Relaxed structures: HfC

In HfC, one C atom in 16 (4-fold site) was replaced by B or N. All runs used one cell of 32 atoms, in which the atoms and the lattice relaxed.

B substituting for C (4-fold site) in HfC (P63mc), 1 in 16, relaxed in PBEsol (VASP):
{"group": "P3m1", "cell": {"a": 7.509, "c": 9.277}, "sites": [["B", "1a", 0, 0, 0.6584], ["C", "1b", "1/3", "2/3", 0.2077], ["C", "1c", "2/3", "1/3", 0.4652], ["C", "1c", "2/3", "1/3", 0.9609], ["C", "3d", 0.0027, 0.5013, 0.715], ["C", "3d", 0.1654, 0.3307, 0.9614], ["C", "3d", 0.1681, 0.3361, 0.46], ["C", "3d", 0.3323, 0.1662, 0.2086], ["Hf", "1a", 0, 0, 0.9917], ["Hf", "1b", "1/3", "2/3", 0.4807], ["Hf", "1c", "2/3", "1/3", 0.2307], ["Hf", "1c", "2/3", "1/3", 0.7282], ["Hf", "3d", 0.1664, 0.3328, 0.7294], ["Hf", "3d", 0.1673, 0.3347, 0.2297], ["Hf", "3d", 0.3313, 0.1656, 0.4796], ["Hf", "3d", 0.5003, 0.0006, 0.9778]]}

N substituting for C (4-fold site) in HfC (P63mc), 1 in 16, spin-polarized, relaxed in PBEsol (VASP):
{"group": "P3m1", "cell": {"a": 7.434, "c": 9.92}, "sites": [["C", "1b", "1/3", "2/3", 0.2433], ["C", "1c", "2/3", "1/3", 0.4774], ["C", "1c", "2/3", "1/3", 0.9772], ["C", "3d", 0.0014, 0.5007, 0.7393], ["C", "3d", 0.1655, 0.3311, 0.482], ["C", "3d", 0.1663, 0.3326, 0.9765], ["C", "3d", 0.3321, 0.166, 0.2385], ["Hf", "1a", 0, 0, 0.9545], ["Hf", "1b", "1/3", "2/3", 0.4559], ["Hf", "1c", "2/3", "1/3", 0.2028], ["Hf", "1c", "2/3", "1/3", 0.7024], ["Hf", "3d", 0.1646, 0.3292, 0.7065], ["Hf", "3d", 0.1676, 0.3351, 0.2036], ["Hf", "3d", 0.334, 0.167, 0.4507], ["Hf", "3d", 0.5003, 0.0005, 0.9517], ["N", "1a", 0, 0, 0.7482]]}
